Crystal record: ZrGeSi4N8 (I-4)

This crystal was derived from GeSi2N4 (I-42d; itself made from Si3N4 by substitution) by replacing 50% of the Ge by Hf in an ordered pattern, then replacing Hf by Zr.

GPAW relaxed the cell in PBE, with GPAW's PBE PAW data sets, plane waves to 850 eV, Gaussian smearing of 0.02 eV. That geometry also served for the hybrid PBE0 (VASP). A copy was also relaxed with the machine-learned potential PET-OMat-S.

Computing times, on virtual CPUs of a shared server
Method | k-points | One run
PBE (GPAW) | 5×5×5 | 3.9 min on 2 CPUs
PBE0 (VASP) | 3×3×3 | not given
PET-OMat-S | n/a | under 1 s on 1 CPU
One run is the wall time to compute the 14-atom cell from scratch, at fixed geometry with those k-points, plus any analysis of its bands, orbitals and charges, which differs between methods.

{"space_group": "I-4 (No. 82)", "abc_angstrom": [6.801, 6.801, 6.682], "angles": [90, 90, 90], "sites": [["N", "8g", 0.7637, 0.0396, 0.1519], ["N", "8g", 0.0425, 0.2534, 0.4135], ["Si", "8g", 0.2472, 0.1072, 0.3741], ["Zr", "2c", 0, 0.5, 0.25], ["Ge", "2a", 0, 0, 0]]}

Zr has 4 N at 2.02 Å; Si has 4 N at 1.73 to 1.81 Å; Ge has 4 N at 1.92 Å.

At 0 K, PET-OMat-S finds no imaginary vibration at the zone centre.

Property | Method and value
Band gap (eV) | PBE gives 2.25, PBE0 gives 4.38
Formation energy (eV/atom) | PBE gives −0.757, PET-OMat-S gives −0.886
Volume per atom (Å³) | PBE gives 11.04, PET-OMat-S gives 11.03
Bulk modulus (GPa) | PET-OMat-S gives 205
Harmonic-mean electron mass (m_e) | PBE gives 0.455

In PBE the gap is nearly direct; the valence edge is mainly N p; the conduction edge is mainly Ge s and N s. The tight-binding model GFN1-xTB disagrees on the harmonic-mean electron mass, giving 4.130 m_e.